Orthorhombic KRbGeAs2 from first principles

This crystal was derived from Rb2GeAs2 (Ibam) by replacing 50% of the Rb by K in an ordered pattern.

HSE06: hybrid DFT (our DFT code), gave the structure
G0W0@r2SCAN: many-body GW (VASP), at the HSE06 geometry
r2SCAN: meta-GGA DFT (our DFT code), relaxed for itself
PET-MAD-S 1.6: machine-learned potential, relaxed for itself

Computing times, on virtual CPUs of a shared AMD EPYC server
Method | k-points | One run
HSE06 (our DFT code) | 3×3×3 | 91 s on 2 CPUs
r2SCAN (our DFT code) | 5×5×5 | 2.2 min on 1 CPU
rSCAN (GPAW) | 5×5×5 | not given
SCAN+rVV10 (VASP) | 5×5×5 | not given
DD-r2SCANH (VASP) | 3×3×3 | not given
G0W0@r2SCAN (VASP) | 3×3×3 | not given
evGW0@r2SCAN (VASP) | 2×2×2 | not given
PET-MAD-S 1.6 | n/a | under 1 s on 1 CPU
One run is the wall time to compute the 10-atom cell from scratch, at fixed geometry with those k-points, plus any analysis of its bands, orbitals and charges, which differs between methods. One run of DD-r2SCANH (VASP) leaves out the run for its permittivity. Semilocal runs correct the energies, forces and stresses of HSE06 (our DFT code) for a coarse k-mesh, and a single run's time leaves them out.

The G0W0@r2SCAN gap is rough, as its basis and k-mesh aren't fully converged. The HSE06 k-mesh is coarse, which can put its gap about 0.05 eV off.

Band gap (eV): HSE06 gives 1.60, G0W0@r2SCAN gives 1.95, r2SCAN gives 1.16
Formation energy (eV/atom): HSE06 gives −0.459, r2SCAN gives −0.522, PET-MAD-S 1.6 gives −0.523
Volume per atom (Å³): HSE06 gives 32.70, r2SCAN gives 32.41, PET-MAD-S 1.6 gives 32.54
Bulk modulus (GPa): PET-MAD-S 1.6 gives 21
Harmonic-mean electron mass (m_e): r2SCAN gives 1.078
Harmonic-mean hole mass (m_e): r2SCAN gives 1.01

In HSE06 the gap is indirect. The self-consistent evGW0@r2SCAN in the program VASP gives a band gap of 2.00 eV. Rev-vdW-DF2 in the program VASP disagrees on the harmonic-mean electron mass, giving 0.157 m_e.

At 0 K, HSE06 finds no imaginary vibration at the zone centre.

The crystal is orthorhombic (Ima2). Its primitive cell in fractional coordinates:
a, b, c = 8.412, 8.412, 8.412 Å; α, β, γ = 129.09°, 71.24°, 133.72°
Ge 0.75 0.7493 0.9993
Ge 0.25 0.2493 0.9993
As 0.6022 0.6642 0.2664
As 0.4026 0.3295 0.7321
As 0.8978 0.1642 0.0621
As 0.0974 0.8295 0.9268
K 0.8578 0.6705 0.5283
K 0.6422 0.1705 0.8127
Rb 0.1439 0.3365 0.4803
Rb 0.3561 0.8365 0.1926